Computed properties of Zr2PtS4Se2 (Cm)

Zr2PtS4Se2 was built from Zr2TiS4Se2 (Cm; itself made from ZrS2 by substitution) by replacing Ti by Pt.

Method
Structure relaxed by r2SCAN+D3(BJ) in the program VASP. Also run on that structure: the hybrid HSE06+D3(BJ) (VASP). Relaxed separately: rev-vdW-DF2 (VASP).

Computing times, on virtual CPUs of a shared Intel Xeon server
Method | k-points | One run
r2SCAN+D3(BJ) (VASP) | 8×5×8 | not given
r2SCAN+D3(BJ) (GPAW) | 8×5×8 | 14 min on 8 CPUs
rev-vdW-DF2 (VASP) | 8×5×8 | not given
GLLB-SC (GPAW) | 8×5×8 | 9.3 min on 2 CPUs
MVS (VASP) | 8×5×8 | not given
B3LYP (VASP) | 5×3×5 | not given
HSE06+D3(BJ) (VASP) | 5×3×5 | not given
One run is the wall time to compute the 9-atom cell from scratch, at fixed geometry with those k-points, plus any analysis of its bands, orbitals and charges, which differs between methods.

Spin-orbit coupling is left out of the properties listed below, though the crystal holds Pt. The formation energy's elemental references include the S8 molecule.

Structure
The crystal is monoclinic (Cm). Its primitive cell in extended XYZ format, in Å:
9
Lattice="0 3.6836 0 0.0757 0 5.9127 9.134 -1.8418 0.125" pbc="T T T"
S 0.937 1.842 4.569
S 5.148 1.842 1.411
S 7.344 1.842 4.465
S 4.047 0 4.497
Pt 0.019 0 0.018
Se 8.242 0 1.6
Se 1.929 0 1.708
Zr 6.222 0 5.841
Zr 2.951 1.842 0.042

Stability
At 0 K, the machine-learned potential PET-MAD-S 1.6+D3(BJ) finds no imaginary vibration in a supercell of 72 atoms.

Properties
Property | r2SCAN+D3(BJ) | HSE06+D3(BJ) | rev-vdW-DF2
Band gap (eV) | 1.07 | 1.48 | 0.70
Formation energy (eV/atom) | −1.298 | n/a | −1.177
Volume per atom (Å³) | 22.10 | n/a | 21.79
Harmonic-mean electron mass (m_e) | n/a | n/a | 0.651
Harmonic-mean hole mass (m_e) | 0.51 | n/a | 0.45

In r2SCAN+D3(BJ) the gap is indirect; the valence edge is mainly S p and Se p; the conduction edge is mainly Zr d. GLLB-SC in the program GPAW disagrees on the harmonic-mean electron mass, giving 0.962 m_e. The hybrid B3LYP in the program VASP disagrees on the band gap, giving 1.88 eV. The tight-binding model GFN1-xTB has no result, as it relaxes the crystal to another structure.